Relaxed structures: WMo3S3Se5

The amount of N in WMo3S3Se5 was varied, by putting it in place of one S atom (site 3 of 3) in cells of 36 and 24 atoms. In each cell the atoms and the lattice relaxed.

WMo3S3Se5 (P3m1), relaxed in PBE+D3(BJ) (VASP):
{"group": "P3m1", "cell": {"a": 3.229, "c": 25.003}, "sites": [["Mo", "1a", 0, 0, 0.625], ["Mo", "1c", "2/3", "1/3", 0.378], ["Mo", "1c", "2/3", "1/3", 0.8734], ["S", "1a", 0, 0, 0.8118], ["S", "1a", 0, 0, 0.935], ["S", "1c", "2/3", "1/3", 0.564], ["Se", "1a", 0, 0, 0.3103], ["Se", "1a", 0, 0, 0.4458], ["Se", "1c", "2/3", "1/3", 0.053], ["Se", "1c", "2/3", "1/3", 0.1895], ["Se", "1c", "2/3", "1/3", 0.6932], ["W", "1a", 0, 0, 0.1212]]}

N substituting for S (site 3 of 3) in WMo3S3Se5 (P3m1), 11.1% N, relaxed in PBE+D3(BJ) (VASP):
{"group": "P31m", "cell": {"a": 5.579, "c": 24.855}, "sites": [["Mo", "1a", 0, 0, 0.6253], ["Mo", "2b", "1/3", "2/3", 0.625], ["Mo", "3c", 0, 0.6667, 0.3785], ["Mo", "3c", 0, 0.6851, 0.8763], ["N", "1a", 0, 0, 0.9165], ["S", "1a", 0, 0, 0.8086], ["S", "2b", "1/3", "2/3", 0.8161], ["S", "2b", "1/3", "2/3", 0.9374], ["S", "3c", 0, 0.6671, 0.5638], ["Se", "1a", 0, 0, 0.3103], ["Se", "1a", 0, 0, 0.4467], ["Se", "2b", "1/3", "2/3", 0.3103], ["Se", "2b", "1/3", "2/3", 0.4467], ["Se", "3c", 0, 0.6657, 0.6939], ["Se", "3c", 0, 0.6664, 0.1892], ["Se", "3c", 0, 0.6675, 0.0517], ["W", "1a", 0, 0, 0.1206], ["W", "2b", "1/3", "2/3", 0.1203]]}

N substituting for S (site 3 of 3) in WMo3S3Se5 (P3m1), 16.7% N, relaxed in PBE+D3(BJ) (VASP):
24
Lattice="1.6073 -2.7839 0 -3.2146 0 0 0 0 -49.2877" pbc="T T T"
S 0 0 -47.68
Mo 0 -1.856 -46.135
S 0 0 -44.592
Se 0 -1.856 -41.621
Mo 0 0 -39.911
S 0 -1.856 -38.381
Se 0 0 -35.439
Mo 0 -1.856 -33.74
Se 0 0 -32.044
Se 0 -1.856 -29.074
W 0 0 -27.365
Se 0 -1.856 -25.654
N 0 0 -22.817
Mo 0 -1.856 -21.905
S 0 0 -20.272
Se 0 -1.856 -17.364
Mo 0 0 -15.65
S 0 -1.856 -14.124
Se 0 0 -11.197
Mo 0 -1.856 -9.498
Se 0 0 -7.8
Se 0 -1.856 -4.776
W 0 0 -3.063
Se 0 -1.856 -1.351
